PdAg3Au3In5 (P3m1)

This crystal was modelled from PdNi3Au3In5 (P3m1; itself made from NiIn by substitution) by replacing Ni by Ag.

We optimised the atoms and lattice with plane-wave r2SCAN in our DFT code, keeping the symmetry. For comparison we relaxed it with PBEsol (VASP) and the machine-learned potential PET-OMat-S.

Computing times, on virtual CPUs of a shared AMD EPYC server
Method | k-points | One run
r2SCAN (our DFT code) | 7×7×3 | 1.7 min on 1 CPU
r2SCAN (VASP) | 7×7×3 | not given
PBEsol (VASP) | 7×7×3 | not given
r2SCAN (our DFT code, second run) | 7×7×3 | 58 s on 1 CPU
HSE06 (our DFT code) | 7×7×3 | 67 s on 8 CPUs
PET-OMat-S | n/a | under 1 s on 1 CPU
PBEsol+DMFT (w2dynamics) | 8×8×4 | not given
One run is the wall time to compute the 12-atom cell from scratch, at fixed geometry with those k-points, plus any analysis of its bands, orbitals and charges, which differs between methods. DMFT's k-points and times are for primitive cells, which can have fewer atoms, and one run covers its bands and all the iterations of its loop.

An atom moved by 0.8 Å as the cell relaxed, so its bonds may not be those that it was built with. A machine-learned potential finds that this structure, once disturbed, distorts and gains at least 13 meV per atom. The density of states is a broadened average over interpolated bands, and can be 20% or more from the value at the Fermi level itself.

{"space_group": "P3m1 (No. 156)", "abc_angstrom": [5.631, 5.631, 9.487], "angles": [90, 90, 120], "sites": [["Ag", "3d", 0.1676, 0.3352, 0.5032], ["Pd", "1b", 0.3333, 0.6667, 0.2551], ["In", "1a", 0, 0, 0.2525], ["In", "1c", 0.6667, 0.3333, 0.081], ["In", "1b", 0.3333, 0.6667, 0.7525], ["In", "1a", 0, 0, 0.7527], ["In", "1c", 0.6667, 0.3333, 0.3929], ["Au", "3d", 0.1676, 0.3351, 0.0012]]}

Method | Formation energy (eV/atom) | Volume per atom (Å³) | Density of states within 0.4 eV of E_F (states/eV per atom)
r2SCAN | −0.091 | 21.71 | 0.38
PBEsol | −0.072 | 21.11 | 0.40
PET-OMat-S | −0.087 | 22.59 | n/a

It has no band gap in r2SCAN. It has none in HSE06 either. Dynamical mean-field theory (PBEsol+DMFT in w2dynamics; U = 5.1 eV and J = 0.7 eV on Pd d) describes the paramagnet at 600 K. Such results depend on U and J. The paramagnet is a Fermi liquid. It has a mass enhancement of 1.0 and no large unscreened d moment.

At 0 K, PET-OMat-S finds it unstable, with imaginary vibration at the zone centre (down to 28i cm⁻¹).